Computed properties of BaSrCd4As4 (C2/m)

BaSrCd4As4 was modelled from BaCd2As2 (P-3m1) by replacing 50% of the Ba by Sr in an ordered pattern.

How was it computed?
Structure relaxed by PBEsol in the program Quantum ESPRESSO. Also run on that structure: the hybrid HSE06@PBE (GPAW).

Computing times, on virtual CPUs of a shared server
Method | k-points | One run
PBEsol (Quantum ESPRESSO) | 5×5×5 | 3.1 min on 6 CPUs
HSE06@PBE (GPAW) | 3×3×3 | not given
One run is the wall time to compute the 10-atom cell from scratch, at fixed geometry with those k-points, plus any analysis of its bands, orbitals and charges, which differs between methods.

The thermal expansion is from quasi-harmonic theory to first order, for the perfect crystal. Against 85 measured crystals, PBEsol's mean coefficient was typically 8% off in insulators and 12% in metals, mostly too low, and one time in ten a quarter off or more. The phonons were computed in supercells, with k-meshes of their own. The learned potential's expansion is only a rough guide: typically 10% off PBEsol's, and at times a third or more.

Where are the atoms?
The crystal is monoclinic (C2/m). Its primitive cell in POSCAR format:
BaSrCd4As4
1.0
-4.4828 0 0
0 7.7439 0.0006
2.2414 -3.8726 -7.4878
As Cd Sr Ba
4 4 1 1
Direct
0.1273 0.7982 0.2547
0.6278 0.2905 0.2556
0.8727 0.2018 0.7453
0.3722 0.7095 0.7444
0.3149 0.983 0.6298
0.816 0.4817 0.632
0.6851 0.017 0.3702
0.184 0.5183 0.368
0 0 0
0.5 0.5 0

What does the calculation predict?
Property | PBEsol | HSE06@PBE
Band gap (eV) | 0.16 | 0.85
Formation energy (eV/atom) | −0.621 | n/a
Volume per atom (Å³) | 25.99 | n/a
Mean linear thermal expansion coefficient at 300 K (10⁻⁶/K) | 14.3 | n/a

The PBEsol gap is so narrow that the bands may be crossed or inverted.

What is known of its stability?
At 0 K, PBEsol finds no imaginary vibration at the zone centre. Its PBEsol energy of mixing from BaCd2As2 and SrCd2As2 in the P-3m1 structure is +4 meV/atom.